Relaxed structures from a DFT study of interstitial As in GeSi (F-43m)

They can include metastable forms and reference structures, such as a clean host or a free molecule. Learned potentials proposed many of the starting structures, and made any amorphous part.

A periodic cell (AsGe64Si64, charge -1), relaxed in r2SCAN:
129
Lattice="-11.0936 0 11.0936 0 11.0936 11.0936 -11.0936 11.0936 0" pbc="T T T"
Ge -5.525 2.799 2.793
Ge -0.008 2.761 2.77
Ge -8.319 5.552 2.773
Ge -11.094 8.323 2.77
Ge -8.319 11.091 2.771
Si -4.147 4.188 4.159
Si -6.933 6.938 4.159
Si -9.708 9.71 4.16
Si -12.494 12.471 4.154
Ge -2.782 2.771 5.54
Ge -11.091 5.55 5.548
Ge -5.541 5.553 5.546
Ge -13.873 8.326 5.544
Ge -8.317 8.324 5.548
Ge -2.772 8.309 5.543
Ge -11.098 11.092 5.547
Ge -5.542 11.086 5.544
Ge -8.282 2.842 5.585
Ge -8.32 13.856 5.553
Ge -11.095 16.622 5.55
Si -9.71 6.947 6.935
Si -4.152 6.921 6.921
Si -12.486 9.713 6.938
Si -6.928 9.707 6.936
Si -15.276 12.479 6.913
Si -9.706 12.471 6.942
Si -12.477 15.23 6.937
Si -6.934 4.223 6.966
Ge -5.557 2.779 8.307
Ge -8.324 5.568 8.335
Ge -11.092 8.33 8.328
Ge -5.538 8.298 8.301
Ge -13.871 11.106 8.321
Ge -8.309 11.089 8.329
Ge -11.08 13.862 8.335
Ge -5.552 13.85 8.328
Ge -13.86 16.626 8.315
Ge -8.319 16.627 8.33
Ge -11.089 19.403 8.316
Si -4.052 9.657 9.603
Si -9.706 4.154 9.699
Si -12.481 6.936 9.705
Si -6.928 6.92 9.701
Si -15.252 9.709 9.703
Si -9.695 9.711 9.718
Si -18.026 12.474 9.692
Si -12.462 12.477 9.726
Si -6.914 12.451 9.729
Si -15.251 15.239 9.697
Si -9.694 15.256 9.719
Si -12.462 18.01 9.7
Ge -5.405 11.018 10.949
Ge -11.099 5.529 11.083
Ge -13.865 8.321 11.094
Ge -8.339 8.264 11.068
Ge -16.639 11.093 11.09
Ge -11.068 11.08 11.124
Ge -2.776 13.848 11.098
Ge -19.412 13.855 11.084
Ge -13.862 13.87 11.095
Ge -8.326 13.858 11.111
Ge -16.636 16.622 11.087
Ge -11.089 16.64 11.091
Ge -5.547 16.634 11.092
Ge -13.844 19.387 11.086
Ge -11.09 22.179 11.087
Si -6.72 9.483 12.288
Si -12.485 4.153 12.473
Si -15.254 6.935 12.474
Si -9.707 6.894 12.474
Si -18.026 9.708 12.476
Si -12.476 9.701 12.485
Si -20.801 12.477 12.476
Si -15.243 12.474 12.478
Si -9.762 12.526 12.528
Si -4.186 12.456 12.461
Si -18.022 15.237 12.474
Si -12.529 15.32 12.473
Si -6.928 15.263 12.485
Si -15.242 18.003 12.472
Si -9.706 18.03 12.48
Si -12.482 20.8 12.475
As -7.269 11.544 12.944
Ge -11.121 8.256 13.842
Ge -11.164 13.956 13.833
Ge -13.866 5.545 13.861
Ge -16.639 8.32 13.864
Ge -13.856 11.092 13.873
Ge -2.787 11.087 13.852
Ge -16.634 13.854 13.865
Ge -19.415 16.608 13.864
Ge -13.883 16.659 13.876
Ge -16.602 19.336 13.887
Ge -9.12 11.604 14.65
Si -15.248 9.704 15.25
Si -12.459 12.485 15.247
Si -15.264 20.796 15.241
Si -12.49 6.907 15.251
Si -9.801 9.534 15.338
Si -18.026 12.476 15.255
Si -6.944 12.511 15.275
Si -20.806 15.235 15.256
Si -15.25 15.246 15.254
Si -9.712 15.267 15.253
Si -18.025 17.984 15.254
Si -12.48 18.038 15.258
Ge -5.574 11.073 16.617
Ge -13.857 13.854 16.635
Ge -16.634 16.621 16.649
Ge -11.128 11.05 16.67
Ge -19.391 19.354 16.665
Si -12.499 9.696 18.043
Si -15.255 12.484 18.021
Si -9.697 12.48 17.99
Si -18.024 15.245 18.035
Si -12.477 15.252 18.025
Si -20.796 17.998 18.039
Si -15.251 18.028 18.026
Si -18.033 20.793 18.023
Ge -13.832 11.101 19.381
Ge -8.327 11.093 19.398
Ge -11.079 13.853 19.396
Ge -13.867 16.634 19.414
Ge -16.641 19.411 19.41
Si -12.467 12.487 20.797
Si -15.252 15.246 20.801
Si -18.022 18.026 20.799
Si -20.796 20.798 20.792
Ge -19.412 19.411 22.183

A periodic cell (AsGe27Si27, charge -1), relaxed in r2SCAN:
55
Lattice="-8.3202 0 8.3202 0 8.3202 8.3202 -8.3202 8.3202 0" pbc="T T T"
Ge -2.762 2.741 0.045
Ge -2.926 5.403 2.817
Si -6.928 6.915 4.129
Si -9.702 9.692 4.124
Si -4.251 4.049 4.154
Ge -5.537 5.512 5.505
Ge -8.308 8.306 5.511
Ge -11.096 11.052 5.524
Ge -8.294 13.825 5.57
Si -6.898 4.099 6.847
Si -4.114 6.922 6.84
Si -9.667 6.902 6.901
Si -12.423 9.653 6.948
Si -6.919 9.697 6.899
Si -9.716 12.488 6.876
Ge -8.271 5.455 8.211
Ge -5.5 8.246 8.225
Ge -8.337 11.152 8.196
Ge -2.764 5.537 8.268
Ge -13.84 11.057 8.28
Ge -5.521 13.831 8.319
Ge -8.312 16.617 8.306
Ge -11.017 8.267 8.357
Si -6.833 6.814 9.611
Si -9.668 9.815 9.61
Si -9.698 4.209 9.711
Si -12.471 6.899 9.72
Si -15.254 9.711 9.68
Si -4.198 9.664 9.678
Si -6.934 12.449 9.674
Si -12.449 12.459 9.664
Si -9.707 15.231 9.684
Ge -7.651 8.982 10.498
As -9.007 6.918 10.608
Ge -8.329 2.775 11.06
Ge -13.872 8.304 11.057
Ge -2.775 8.301 11.059
Ge -5.591 11.022 11.088
Ge -11.073 11.079 11.064
Ge -13.825 13.817 11.073
Ge -8.309 13.838 11.062
Si -12.477 9.701 12.432
Si -15.253 12.474 12.452
Si -9.694 12.459 12.464
Si -12.452 15.218 12.457
Si -6.909 9.681 12.567
Si -9.872 6.71 12.652
Ge -11.09 8.338 13.833
Ge -13.86 11.079 13.832
Ge -8.347 11.038 13.866
Ge -11.08 13.834 13.863
Ge -13.826 16.581 13.877
Si -9.722 9.691 15.268
Si -12.459 12.437 15.254
Si -15.234 15.225 15.26

A periodic cell (AsGe27Si27, charge +1), relaxed in r2SCAN:
55
Lattice="-8.3202 0 8.3202 0 8.3202 8.3202 -8.3202 8.3202 0" pbc="T T T"
Ge -5.497 5.474 0.037
Ge -2.76 2.736 0.079
Ge -0.946 0.668 0.944
Ge -2.775 5.511 2.776
Ge -5.543 8.272 2.763
Ge -8.304 11.132 2.86
Si -4.161 4.126 4.157
Si -6.943 6.92 4.153
Si -9.715 9.671 4.163
Ge -8.306 2.83 5.477
Ge -5.554 5.521 5.521
Ge -0.055 5.494 5.533
Ge -8.319 8.296 5.549
Ge -2.796 8.251 5.508
Ge -11.106 11.044 5.542
Ge -5.534 11.068 5.559
Si -6.933 4.17 6.934
Si -9.696 6.912 6.935
Si -4.185 6.91 6.918
Si -12.482 9.674 6.935
Si -6.929 9.687 6.932
Si -9.723 12.428 6.928
As -7.502 0.54 7.48
Ge -8.308 5.542 8.331
Ge -2.816 5.488 8.263
Ge -11.082 8.294 8.312
Ge -5.547 8.296 8.321
Ge -13.821 11.126 8.312
Ge -8.319 11.064 8.313
Si -9.671 4.165 9.732
Si -12.458 6.913 9.703
Si -6.922 6.922 9.715
Si -9.704 9.689 9.701
Si -4.175 9.652 9.748
Si -6.93 12.441 9.701
Si -12.479 12.488 9.709
Si -15.187 9.794 9.778
Si -9.851 15.096 9.764
Ge -8.316 8.301 11.087
Ge -11.084 11.089 11.069
Ge -5.554 11.057 11.098
Ge -8.292 13.849 11.069
Ge -13.864 13.853 11.099
Ge -11.155 16.56 11.178
Si -9.711 12.499 12.443
Si -9.704 6.908 12.455
Si -12.478 9.72 12.456
Si -6.931 9.682 12.479
Si -15.223 12.501 12.518
Si -12.49 15.194 12.517
Ge -13.828 16.593 13.829
Ge -11.074 13.83 13.882
Si -9.738 9.717 15.121
Si -15.138 15.052 15.133
Si -12.434 12.425 15.259

A periodic cell (AsGe27Si27, charge +1), relaxed in r2SCAN:
55
Lattice="-8.3202 0 8.3202 0 8.3202 8.3202 -8.3202 8.3202 0" pbc="T T T"
Ge -5.629 8.288 2.693
Ge -2.792 0.088 2.829
Ge -5.508 2.793 2.811
Ge -8.393 5.528 2.977
Si -4.14 4.207 4.181
Si -6.952 6.972 4.204
Si -9.689 9.774 4.186
Ge -5.486 0.088 5.528
Ge -8.323 2.809 5.529
Ge -11.104 5.59 5.537
Ge -5.554 5.572 5.548
Ge -8.33 8.359 5.564
Ge -11.059 11.157 5.58
Si -6.952 4.201 6.924
Si -9.711 6.967 6.93
Si -4.182 6.976 6.918
Si -6.938 9.741 6.929
Si -12.45 9.775 6.951
Si -9.679 12.554 6.96
Ge -13.667 5.526 8.248
Ge -8.385 0.27 8.25
Ge -11.109 2.809 8.318
Ge -5.548 2.83 8.304
Ge -8.328 5.581 8.313
Ge -2.818 5.577 8.302
Ge -11.078 8.357 8.314
Ge -5.555 8.355 8.312
Ge -8.336 11.094 8.307
As -7.586 14.67 9.065
Si -9.716 4.202 9.691
Si -12.439 6.971 9.691
Si -6.944 6.98 9.696
Si -9.713 9.741 9.703
Si -4.168 9.739 9.696
Si -15.257 9.815 9.702
Si -6.932 12.418 9.704
Si -12.507 12.536 9.693
Si -9.824 15.289 9.709
Ge -8.334 2.831 11.092
Ge -11.092 5.572 11.09
Ge -5.555 5.598 11.082
Ge -8.327 8.356 11.085
Ge -11.159 11.09 11.051
Si -12.568 9.699 12.392
Si -9.719 6.978 12.46
Si -6.943 9.739 12.473
Si -9.831 12.431 12.518
Si -15.263 12.537 12.453
Si -12.488 15.303 12.47
Ge -8.335 5.579 13.824
Ge -11.163 8.337 13.798
Ge -13.909 11.091 13.803
Si -9.821 9.793 15.14
Si -12.438 12.429 15.132
Si -15.241 15.287 15.139

A periodic cell (AsGe64Si64, atomic moments summing to 0.5 μB), relaxed in r2SCAN:
129
Lattice="-11.0936 0 11.0936 0 11.0936 11.0936 -11.0936 11.0936 0" pbc="T T T"
Ge -5.558 5.556 0.008
Ge -8.292 8.266 0.024
Ge -0.862 0.566 0.869
Ge -2.779 5.549 2.778
Ge -5.55 8.321 2.774
Ge -8.341 11.065 2.759
Si -4.162 4.157 4.162
Si -6.934 6.934 4.16
Si -9.717 9.698 4.166
Si -12.49 12.47 4.151
Ge -5.535 0.006 5.534
Ge -11.089 5.543 5.548
Ge -5.548 5.543 5.547
Ge -8.32 8.316 5.548
Ge -2.777 8.319 5.547
Ge -11.102 11.091 5.545
Ge -5.549 11.097 5.548
Ge -13.866 13.857 5.544
Ge -8.325 13.865 5.544
Ge -0.009 5.561 5.562
Si -6.933 4.156 6.932
Si -9.707 6.934 6.935
Si -4.162 6.933 6.933
Si -12.482 9.701 6.931
Si -6.934 9.709 6.932
Si -15.248 12.48 6.937
Si -9.708 12.476 6.928
Si -12.481 15.246 6.932
Ge -11.092 2.808 8.282
Ge -8.318 5.545 8.318
Ge -2.782 5.528 8.313
Ge -11.094 8.317 8.32
Ge -5.55 8.316 8.319
Ge -0.029 8.263 8.288
Ge -13.865 11.085 8.319
Ge -8.321 11.09 8.32
Ge -2.761 11.062 8.339
Ge -16.64 13.858 8.32
Ge -11.095 13.856 8.317
Ge -5.543 13.862 8.325
Ge -8.318 16.621 8.318
Si -9.706 4.173 9.706
Si -12.482 6.934 9.707
Si -6.936 6.934 9.705
Si -15.253 9.703 9.704
Si -9.708 9.706 9.706
Si -4.168 9.697 9.716
Si -18.03 12.463 9.688
Si -12.482 12.476 9.706
Si -6.929 12.475 9.708
Si -15.258 15.246 9.707
Si -9.705 15.238 9.705
Si -12.486 17.993 9.706
As -10.196 0.502 10.184
Ge -13.921 2.833 11.092
Ge -5.551 5.541 11.089
Ge -11.093 5.553 11.094
Ge -13.867 8.319 11.093
Ge -8.321 8.318 11.093
Ge -16.643 11.088 11.083
Ge -11.094 11.089 11.094
Ge -5.546 11.09 11.103
Ge -19.382 13.895 11.093
Ge -13.872 13.857 11.092
Ge -8.317 13.855 11.095
Ge -11.094 16.616 11.093
Ge -13.907 19.351 11.074
Si -12.482 4.179 12.486
Si -15.255 6.94 12.482
Si -9.706 6.935 12.481
Si -18.027 9.704 12.471
Si -12.482 9.707 12.481
Si -6.932 9.7 12.481
Si -20.787 12.55 12.535
Si -15.259 12.474 12.477
Si -9.708 12.476 12.482
Si -4.152 12.468 12.492
Si -12.484 15.24 12.482
Si -6.933 15.247 12.48
Si -18.015 15.272 12.485
Si -15.272 17.998 12.486
Si -9.708 17.995 12.483
Si -12.596 20.622 12.589
Ge -8.319 5.546 13.867
Ge -11.094 8.319 13.866
Ge -13.87 11.09 13.868
Ge -8.319 11.085 13.864
Ge -22.18 13.934 13.93
Ge -16.647 13.859 13.861
Ge -11.093 13.858 13.871
Ge -5.545 13.858 13.865
Ge -13.872 16.619 13.871
Ge -8.314 16.624 13.873
Ge -16.65 19.396 13.869
Ge -11.076 19.355 13.903
Ge -13.935 22.128 13.937
Si -18.045 12.479 15.239
Si -6.937 12.479 15.246
Si -18.028 18.009 15.247
Si -12.483 6.94 15.253
Si -15.258 9.71 15.256
Si -9.706 9.704 15.252
Si -12.479 12.474 15.257
Si -15.258 15.234 15.256
Si -9.707 15.247 15.256
Si -20.793 15.304 15.293
Si -12.488 18.001 15.269
Si -15.303 20.771 15.3
Ge -11.086 11.088 16.641
Ge -13.863 13.859 16.644
Ge -8.319 13.858 16.638
Ge -16.64 16.625 16.639
Ge -19.412 19.394 16.623
Ge -13.87 19.398 16.649
Si -17.948 20.756 17.946
Si -12.474 9.703 18.023
Si -15.24 12.478 18.042
Si -9.689 12.464 18.026
Si -18.023 15.238 18.025
Si -12.488 15.274 18.011
Si -20.794 18.011 18.022
Si -15.249 18.009 18.028
Ge -19.299 22.128 19.297
Ge -13.867 16.639 19.413
Ge -16.625 19.394 19.411
Si -20.63 20.607 20.621
Si -12.526 12.541 20.778
Si -15.288 15.295 20.793
Si -18.021 18.01 20.793

A periodic cell (AsGe27Si27, atomic moments summing to 0.5 μB), relaxed in r2SCAN:
55
Lattice="-8.3202 0 8.3202 0 8.3202 8.3202 -8.3202 8.3202 0" pbc="T T T"
Ge -2.818 2.808 0.028
Ge -5.566 5.687 0.139
Ge -0.021 2.783 2.769
Ge -2.788 5.553 2.78
Ge -5.708 8.329 2.77
Si -4.165 4.158 4.16
Si -6.99 6.917 4.182
Si -9.715 9.709 4.157
Ge -5.577 5.526 5.533
Ge -2.658 8.105 5.534
Ge -11.096 11.089 5.547
Ge -11.136 5.562 5.575
Ge -8.349 8.314 5.556
Ge -5.779 11.33 5.849
Si -6.979 4.154 6.905
Si -4.163 6.877 6.914
Si -9.74 6.951 6.942
Si -12.488 9.707 6.929
Si -9.678 12.458 6.92
Si -6.929 9.644 6.96
Ge -5.581 2.77 8.285
Ge -8.335 5.553 8.31
Ge -11.106 8.332 8.336
Ge -5.5 8.286 8.319
Ge -0.079 8.347 8.268
Ge -8.236 11.096 8.276
Ge -11.072 13.833 8.312
Si -9.567 9.673 9.591
Si -9.726 4.187 9.711
Si -6.89 6.894 9.696
Si -15.319 9.736 9.66
Si -4.167 9.713 9.723
Si -12.488 12.447 9.671
Si -6.932 12.511 9.726
Si -9.713 15.256 9.697
Si -12.491 7.034 9.8
Ge -10.94 11.065 10.865
Ge -8.272 8.282 11.071
Ge -5.559 11.092 11.099
Ge -13.831 13.824 11.1
Ge -8.356 13.848 11.101
Ge -11.097 16.629 11.094
Si -12.016 9.144 11.908
Si -9.592 6.829 12.453
Si -6.943 9.707 12.477
Si -15.25 12.472 12.465
Si -9.783 12.469 12.473
Si -12.493 15.263 12.485
As -11.923 10.846 13.455
Ge -8.361 11.086 13.832
Ge -5.565 8.318 13.87
Ge -16.588 13.824 13.871
Si -9.817 9.746 15.193
Si -15.272 15.278 15.273
Si -12.548 12.652 15.429

A periodic cell (AsGe27Si27, atomic moments summing to 0.5 μB), relaxed in r2SCAN:
55
Lattice="-8.3202 0 8.3202 0 8.3202 8.3202 -8.3202 8.3202 0" pbc="T T T"
Ge -2.763 5.44 2.741
Ge -8.25 5.572 2.721
Ge -5.688 8.142 2.685
Ge -8.299 11.017 2.757
Si -4.14 4.077 4.148
Si -9.697 9.65 4.148
Si -6.945 6.883 4.212
Ge -5.545 5.448 5.529
Ge -11.079 11.02 5.55
Ge -2.648 7.924 5.62
Ge -8.324 8.28 5.563
Ge -5.592 11.071 5.627
Ge -8.233 13.71 5.552
Si -6.934 4.099 6.933
Si -12.465 9.635 6.931
Si -9.671 12.386 6.935
Si -4.196 6.787 6.979
Si -9.706 6.911 6.954
Si -6.921 9.636 6.958
Ge -8.323 5.486 8.316
Ge -5.525 8.253 8.332
Ge -13.851 11.024 8.309
Ge -8.3 10.997 8.339
Ge -2.83 11.068 8.31
Ge -11.047 13.78 8.329
Ge -5.577 13.838 8.312
Ge -11.107 8.256 8.354
Si -15.287 9.65 9.643
Si -9.698 4.07 9.684
Si -12.508 6.825 9.683
Si -6.927 6.878 9.702
Si -9.705 9.645 9.739
Si -4.15 9.66 9.713
Si -6.92 12.437 9.689
Si -12.499 12.452 9.694
Si -9.674 15.247 9.655
Ge -10.928 11.275 11.023
Ge -8.304 8.24 11.106
Ge -5.547 11.035 11.081
Ge -13.855 13.823 11.098
Ge -11.073 16.578 11.075
As -11.847 8.77 11.79
Si -9.582 6.705 12.457
Si -6.909 9.646 12.467
Si -15.197 12.38 12.455
Si -9.605 12.579 12.474
Si -12.462 15.214 12.476
Si -11.721 10.61 13.297
Ge -8.286 11.074 13.798
Ge -11.085 13.841 13.882
Ge -13.864 16.573 13.867
Si -9.907 9.806 15.019
Si -15.281 15.221 15.245
Si -12.524 12.501 15.277
Ge -8.423 8.356 16.494

A periodic cell (AsGe27Si27, net moment 1 μB), relaxed in HSE06:
55
Lattice="-8.3202 0 8.3202 0 8.3202 8.3202 -8.3202 8.3202 0" pbc="T T T"
As -7.901 9.168 2.345
Ge -8.298 5.576 2.746
Ge -2.764 0.039 2.781
Ge -5.538 2.789 2.772
Ge -2.747 5.51 2.768
Ge -0.187 3.013 2.967
Si -6.928 6.98 4.143
Si -4.153 4.168 4.172
Si -9.797 9.771 4.253
Ge -8.309 2.805 5.518
Ge -11.088 5.575 5.536
Ge -5.552 5.577 5.516
Ge -8.327 8.358 5.54
Ge -8.317 13.826 5.522
Ge -5.552 0.02 5.557
Ge -11.173 11.083 5.63
Si -6.96 4.232 6.896
Si -4.154 6.942 6.927
Si -9.718 6.987 6.923
Si -6.931 9.725 6.932
Si -9.72 12.488 6.929
Si -12.558 9.735 7.008
Ge -5.533 2.967 8.312
Ge -8.326 5.597 8.301
Ge -11.102 8.341 8.32
Ge -5.536 8.332 8.31
Ge -8.319 11.108 8.312
Ge -11.066 13.896 8.327
Si -14.509 9.162 8.954
Si -9.716 4.201 9.652
Si -12.395 6.866 9.687
Si -6.93 6.964 9.702
Si -9.701 9.725 9.698
Si -4.159 9.724 9.706
Si -6.926 12.486 9.698
Si -12.444 12.556 9.734
Si -9.695 15.301 9.699
Ge -5.529 5.6 11.099
Ge -13.688 8.227 11.123
Ge -8.321 8.332 11.093
Ge -11.066 11.127 11.082
Si -9.692 6.925 12.467
Si -6.926 9.725 12.471
Si -12.444 9.756 12.47
Si -15.195 12.525 12.492
Si -9.688 12.534 12.46
Si -12.475 15.311 12.488
Ge -11.081 8.31 13.853
Ge -13.856 11.092 13.864
Si -9.701 9.758 15.217
Si -12.467 12.498 15.24
Si -15.236 15.188 15.171
Ge -8.356 8.223 16.456
Ge -11.092 11.093 16.632
Ge -13.859 13.858 16.633

A periodic cell (AsGe27Si27, net moment 1 μB), relaxed in HSE06:
55
Lattice="-8.3202 0 8.3202 0 8.3202 8.3202 -8.3202 8.3202 0" pbc="T T T"
Ge -5.509 8.253 2.793
Ge -0.808 3.3 3.598
Si -4.114 4.115 4.137
Si -6.906 6.867 4.146
Si -9.754 9.486 4.192
Ge -5.51 5.478 5.522
Ge -2.755 8.274 5.527
Ge -11.07 11.011 5.528
Ge -5.531 11.041 5.525
Ge -8.268 8.234 5.554
Si -6.897 4.114 6.919
Si -9.692 6.9 6.919
Si -4.137 6.884 6.912
Si -12.419 9.647 6.871
Si -6.911 9.667 6.916
Si -9.676 12.436 6.884
Ge -13.758 11.009 8.205
Ge -8.3 5.532 8.28
Ge -11.066 8.283 8.301
Ge -5.525 8.269 8.296
Ge -0.028 8.253 8.281
Ge -2.753 11.037 8.307
Ge -8.299 11.055 8.291
Ge -11.068 13.793 8.282
Si -15.079 9.482 9.522
Si -9.738 4.178 9.67
Si -12.474 6.93 9.68
Si -6.913 6.908 9.692
Si -9.685 9.68 9.682
Si -4.146 9.665 9.685
Si -12.471 12.43 9.667
Si -6.908 12.442 9.681
Si -9.694 15.181 9.677
As -7.363 3.259 10.139
Ge -11.107 16.544 11.035
Ge -11.118 5.573 11.065
Ge -8.295 8.298 11.071
Ge -11.077 11.057 11.063
Ge -5.516 11.058 11.073
Ge -13.825 13.846 11.076
Ge -8.298 13.812 11.072
Si -9.677 6.917 12.458
Si -12.452 9.678 12.46
Si -6.906 9.682 12.457
Si -9.688 12.439 12.461
Si -15.217 12.516 12.525
Si -12.468 15.22 12.463
Ge -8.29 11.056 13.849
Ge -11.068 13.834 13.839
Ge -13.846 16.606 13.84
Ge -16.6 13.901 13.903
Si -9.69 9.679 15.223
Si -12.457 12.466 15.233
Si -15.221 15.262 15.256
Ge -13.848 13.84 16.624

A periodic cell (AsGe27Si27, charge -2, net moment 1 μB), relaxed in HSE06:
55
Lattice="-8.3202 0 8.3202 0 8.3202 8.3202 -8.3202 8.3202 0" pbc="T T T"
Ge -2.743 0.047 2.74
Ge -5.553 2.831 2.725
Ge -5.571 8.274 2.742
Si -4.132 4.18 4.14
Si -6.965 6.872 4.078
Si -9.67 9.748 4.153
Si -4.763 9.214 4.745
Ge -5.527 0.046 5.524
Ge -11.043 5.598 5.518
Ge -5.519 5.569 5.53
Ge -8.316 8.264 5.476
Ge -2.749 8.283 5.561
Ge -11.039 11.145 5.559
Si -6.438 9.327 6.423
Ge -6.479 11.657 6.5
Si -6.911 4.176 6.914
Si -9.69 6.984 6.925
Si -12.447 9.747 6.918
Si -4.067 6.876 6.974
Si -9.622 12.494 6.984
Ge -8.209 10.983 8.229
Ge -8.301 0.035 8.294
Ge -13.821 5.614 8.343
Ge -8.296 5.578 8.298
Ge -5.478 8.275 8.312
Ge -11.045 8.379 8.32
Ge -13.814 11.137 8.328
Ge -11.044 13.828 8.32
Si -6.971 12.504 9.625
Si -9.681 4.188 9.687
Si -12.434 7.009 9.696
Si -6.924 6.987 9.691
Si -15.221 9.742 9.697
Si -9.672 9.814 9.663
Si -4.154 9.754 9.67
Si -12.389 12.5 9.726
Si -9.68 15.274 9.685
Ge -5.518 5.595 11.045
Ge -8.322 8.38 11.044
Ge -11.07 5.579 11.072
Ge -11.085 11.006 11.094
Ge -16.575 11.131 11.11
Ge -8.31 13.831 11.05
Si -9.694 7.004 12.438
Si -6.92 9.75 12.446
Si -9.724 12.507 12.39
Si -15.16 12.521 12.515
Si -12.453 15.309 12.452
As -12.787 11.467 12.804
Ge -8.342 5.609 13.834
Ge -8.327 11.141 13.816
Si -9.703 9.745 15.216
Si -12.506 12.535 15.168
Si -15.228 15.292 15.233
Ge -11.105 11.138 16.58

A periodic cell (AsGe27Si27, net moment 1 μB), relaxed in DD-RSH-CAM:
55
Lattice="-8.3202 0 8.3202 0 8.3202 8.3202 -8.3202 8.3202 0" pbc="T T T"
As -7.901 9.156 2.345
Ge -8.298 5.575 2.746
Ge -2.762 0.038 2.781
Ge -5.538 2.789 2.773
Ge -2.746 5.508 2.768
Ge -0.181 3.014 2.961
Si -6.929 6.979 4.144
Si -4.151 4.167 4.172
Si -9.794 9.771 4.249
Ge -8.309 2.805 5.516
Ge -11.088 5.576 5.536
Ge -5.551 5.575 5.514
Ge -8.326 8.357 5.538
Ge -8.317 13.824 5.521
Ge -5.552 0.021 5.559
Ge -11.173 11.079 5.631
Si -6.963 4.233 6.895
Si -4.154 6.94 6.927
Si -9.719 6.989 6.922
Si -6.933 9.724 6.933
Si -9.72 12.487 6.927
Si -12.563 9.738 7.013
Ge -5.539 2.972 8.319
Ge -8.326 5.601 8.3
Ge -11.103 8.341 8.319
Ge -5.535 8.331 8.309
Ge -8.32 11.108 8.312
Ge -11.065 13.894 8.326
Si -14.504 9.156 8.948
Si -9.714 4.202 9.646
Si -12.397 6.867 9.687
Si -6.93 6.966 9.701
Si -9.701 9.725 9.697
Si -4.16 9.723 9.707
Si -6.926 12.486 9.699
Si -12.442 12.558 9.738
Si -9.695 15.3 9.699
Ge -5.528 5.604 11.099
Ge -13.69 8.23 11.127
Ge -8.322 8.333 11.093
Ge -11.064 11.127 11.082
Si -9.692 6.925 12.467
Si -6.925 9.724 12.471
Si -12.444 9.759 12.472
Si -15.189 12.525 12.491
Si -9.688 12.535 12.46
Si -12.474 15.313 12.489
Ge -11.082 8.309 13.854
Ge -13.857 11.09 13.867
Si -9.702 9.761 15.216
Si -12.467 12.499 15.24
Si -15.236 15.188 15.173
Ge -8.359 8.226 16.458
Ge -11.094 11.092 16.633
Ge -13.86 13.858 16.633

A periodic cell (AsGe27Si27, net moment 1 μB), relaxed in DD-RSH-CAM:
55
Lattice="-8.3202 0 8.3202 0 8.3202 8.3202 -8.3202 8.3202 0" pbc="T T T"
Ge -5.51 8.254 2.798
Ge -0.811 3.306 3.602
Si -4.112 4.115 4.137
Si -6.906 6.864 4.147
Si -9.75 9.482 4.187
Ge -5.508 5.476 5.523
Ge -2.755 8.272 5.527
Ge -11.068 11.008 5.525
Ge -5.53 11.039 5.525
Ge -8.264 8.233 5.556
Si -6.897 4.115 6.92
Si -9.693 6.901 6.92
Si -4.137 6.883 6.912
Si -12.42 9.645 6.871
Si -6.911 9.669 6.918
Si -9.677 12.435 6.881
Ge -13.761 11.009 8.207
Ge -8.298 5.533 8.28
Ge -11.066 8.283 8.303
Ge -5.525 8.267 8.295
Ge -0.034 8.254 8.284
Ge -2.753 11.035 8.306
Ge -8.301 11.057 8.291
Ge -11.069 13.79 8.281
Si -15.084 9.483 9.528
Si -9.737 4.176 9.668
Si -12.476 6.932 9.681
Si -6.913 6.91 9.692
Si -9.684 9.681 9.682
Si -4.149 9.666 9.684
Si -12.472 12.431 9.667
Si -6.907 12.443 9.68
Si -9.695 15.177 9.677
As -7.359 3.269 10.136
Ge -11.109 16.543 11.031
Ge -11.116 5.572 11.065
Ge -8.296 8.298 11.072
Ge -11.077 11.058 11.062
Ge -5.516 11.059 11.074
Ge -13.824 13.846 11.075
Ge -8.298 13.811 11.072
Si -9.676 6.916 12.458
Si -12.45 9.679 12.461
Si -6.907 9.683 12.456
Si -9.689 12.439 12.461
Si -15.214 12.515 12.524
Si -12.469 15.221 12.463
Ge -8.289 11.057 13.848
Ge -11.068 13.834 13.839
Ge -13.848 16.607 13.84
Ge -16.599 13.9 13.902
Si -9.69 9.681 15.22
Si -12.457 12.467 15.232
Si -15.222 15.265 15.259
Ge -13.848 13.839 16.624

A periodic cell (AsGe27Si27, charge -2, net moment 1 μB), relaxed in DD-RSH-CAM:
55
Lattice="-8.3202 0 8.3202 0 8.3202 8.3202 -8.3202 8.3202 0" pbc="T T T"
Ge -2.741 0.039 2.739
Ge -5.562 8.283 2.747
Si -4.136 4.172 4.144
Si -6.963 6.878 4.076
Si -9.668 9.747 4.148
Si -4.782 9.226 4.764
Ge -5.526 0.041 5.524
Ge -11.035 5.596 5.513
Ge -5.518 5.573 5.531
Ge -8.323 8.26 5.481
Ge -2.753 8.291 5.552
Ge -11.032 11.145 5.559
Si -6.461 9.339 6.448
Ge -6.481 11.68 6.5
Si -6.906 4.166 6.908
Si -9.696 6.982 6.932
Si -12.454 9.755 6.913
Si -4.063 6.881 6.974
Si -9.612 12.489 6.983
Ge -8.206 10.964 8.227
Ge -8.299 0.033 8.292
Ge -13.816 5.613 8.345
Ge -8.289 5.572 8.293
Ge -5.482 8.271 8.32
Ge -11.051 8.387 8.315
Ge -13.812 11.139 8.336
Ge -11.04 13.822 8.318
Si -6.971 12.499 9.615
Si -9.681 4.195 9.688
Si -12.43 7.014 9.696
Si -6.932 6.987 9.697
Si -15.223 9.74 9.699
Si -9.674 9.807 9.664
Si -4.148 9.753 9.668
Si -12.379 12.494 9.731
Si -9.677 15.269 9.682
Ge -5.515 5.593 11.036
Ge -8.318 8.389 11.05
Ge -5.553 11.15 11.037
Ge -8.308 13.827 11.048
Ge -11.076 5.577 11.077
Ge -11.092 10.983 11.103
Ge -16.572 11.138 11.11
Si -9.695 7.01 12.432
Si -9.729 12.501 12.379
Si -6.915 9.758 12.452
Si -15.151 12.523 12.511
Si -12.453 15.303 12.451
As -12.788 11.475 12.809
Ge -8.345 5.609 13.825
Ge -8.336 11.142 13.814
Si -9.706 9.744 15.219
Si -12.501 12.536 15.159
Si -15.229 15.284 15.231
Ge -11.104 11.145 16.579
